Relaxed structures: La3Y3P2As4

A uniaxial stress strained La3Y3P2As4 along [010]. Positive strain is tensile. Indices refer to the conventional cell of the ordered crystal (C2). The atoms and the rest of the lattice relaxed, so that the only stress is the imposed one.

La3Y3P2As4 (C2), -1.5% uniaxial strain along [010], relaxed in r2SCAN (VASP):
{"group": "C2", "cell": {"a": 7.336, "b": 12.468, "c": 7.334, "beta": 109.27}, "sites": [["As", "4c", 0.244, 0.1748, 0.2539], ["As", "4c", 0.2447, 0.329, 0.7458], ["La", "2a", 0, 0.6619, 0], ["La", "2a", 0, 0.9994, 0], ["La", "2b", 0, 0.5016, 0.5], ["P", "4c", 0.2443, 0.9963, 0.7448], ["Y", "2a", 0, 0.3373, 0], ["Y", "2b", 0, 0.1623, 0.5], ["Y", "2b", 0, 0.8373, 0.5]]}

La3Y3P2As4 (C2), -1.5% uniaxial strain along [010], relaxed in PBEsol (Quantum ESPRESSO):
{"group": "C2", "cell": {"a": 7.238, "b": 12.296, "c": 7.238, "beta": 109.17}, "sites": [["As", "4c", 0.2439, 0.175, 0.2536], ["As", "4c", 0.2445, 0.3288, 0.7453], ["La", "2a", 0, 0.6614, 0], ["La", "2a", 0, 0.9993, 0], ["La", "2b", 0, 0.502, 0.5], ["P", "4c", 0.2444, 0.9963, 0.7447], ["Y", "2a", 0, 0.3382, 0], ["Y", "2b", 0, 0.1613, 0.5], ["Y", "2b", 0, 0.8375, 0.5]]}

La3Y3P2As4 (C2), +1.5% uniaxial strain along [010], relaxed in r2SCAN (VASP):
{"group": "C2", "cell": {"a": 7.292, "b": 12.848, "c": 7.291, "beta": 109.79}, "sites": [["As", "4c", 0.2439, 0.1746, 0.2541], ["As", "4c", 0.245, 0.3292, 0.7459], ["La", "2a", 0, 0.6624, 0], ["La", "2a", 0, 0.9991, 0], ["La", "2b", 0, 0.5013, 0.5], ["P", "4c", 0.2447, 0.9962, 0.7451], ["Y", "2a", 0, 0.3372, 0], ["Y", "2b", 0, 0.1629, 0.5], ["Y", "2b", 0, 0.837, 0.5]]}

La3Y3P2As4 (C2), +1.5% uniaxial strain along [010], relaxed in PBEsol (Quantum ESPRESSO):
{"group": "C2", "cell": {"a": 7.192, "b": 12.671, "c": 7.193, "beta": 109.89}, "sites": [["As", "4c", 0.2437, 0.1748, 0.2537], ["As", "4c", 0.2447, 0.3289, 0.7454], ["La", "2a", 0, 0.6619, 0], ["La", "2a", 0, 0.999, 0], ["La", "2b", 0, 0.5018, 0.5], ["P", "4c", 0.2447, 0.9963, 0.7449], ["Y", "2a", 0, 0.3383, 0], ["Y", "2b", 0, 0.1617, 0.5], ["Y", "2b", 0, 0.8372, 0.5]]}

La3Y3P2As4 (C2), +3% uniaxial strain along [010], relaxed in r2SCAN (VASP):
{"group": "C2", "cell": {"a": 7.27, "b": 13.038, "c": 7.269, "beta": 110.0}, "sites": [["As", "4c", 0.2438, 0.1745, 0.2542], ["As", "4c", 0.2451, 0.3292, 0.746], ["La", "2a", 0, 0.6628, 0], ["La", "2a", 0, 0.9989, 0], ["La", "2b", 0, 0.5012, 0.5], ["P", "4c", 0.2448, 0.9962, 0.7452], ["Y", "2a", 0, 0.3371, 0], ["Y", "2b", 0, 0.1633, 0.5], ["Y", "2b", 0, 0.8369, 0.5]]}

La3Y3P2As4 (C2), +3% uniaxial strain along [010], relaxed in PBEsol (Quantum ESPRESSO):
{"group": "C2", "cell": {"a": 7.169, "b": 12.858, "c": 7.17, "beta": 110.22}, "sites": [["As", "4c", 0.2436, 0.1747, 0.2538], ["As", "4c", 0.2449, 0.329, 0.7454], ["La", "2a", 0, 0.6621, 0], ["La", "2a", 0, 0.9988, 0], ["La", "2b", 0, 0.5017, 0.5], ["P", "4c", 0.2448, 0.9963, 0.745], ["Y", "2a", 0, 0.3383, 0], ["Y", "2b", 0, 0.162, 0.5], ["Y", "2b", 0, 0.8371, 0.5]]}

La3Y3P2As4 (C2), +3% uniaxial strain along [010], other dimensions held, relaxed in r2SCAN (VASP):
{"group": "C2", "cell": {"a": 7.314, "b": 13.038, "c": 7.313, "beta": 109.54}, "sites": [["As", "4c", 0.244, 0.1744, 0.2543], ["As", "4c", 0.2452, 0.3293, 0.7461], ["La", "2a", 0, 0.6628, 0], ["La", "2a", 0, 0.999, 0], ["La", "2b", 0, 0.501, 0.5], ["P", "4c", 0.2448, 0.9962, 0.7452], ["Y", "2a", 0, 0.3368, 0], ["Y", "2b", 0, 0.1634, 0.5], ["Y", "2b", 0, 0.837, 0.5]]}

La3Y3P2As4 (C2), +3% uniaxial strain along [010], other dimensions held, relaxed in PBEsol (Quantum ESPRESSO):
{"group": "C2", "cell": {"a": 7.215, "b": 12.858, "c": 7.215, "beta": 109.54}, "sites": [["As", "4c", 0.2439, 0.1745, 0.2539], ["As", "4c", 0.245, 0.3291, 0.7456], ["La", "2a", 0, 0.6622, 0], ["La", "2a", 0, 0.9989, 0], ["La", "2b", 0, 0.5015, 0.5], ["P", "4c", 0.2448, 0.9964, 0.745], ["Y", "2a", 0, 0.3379, 0], ["Y", "2b", 0, 0.1622, 0.5], ["Y", "2b", 0, 0.8373, 0.5]]}
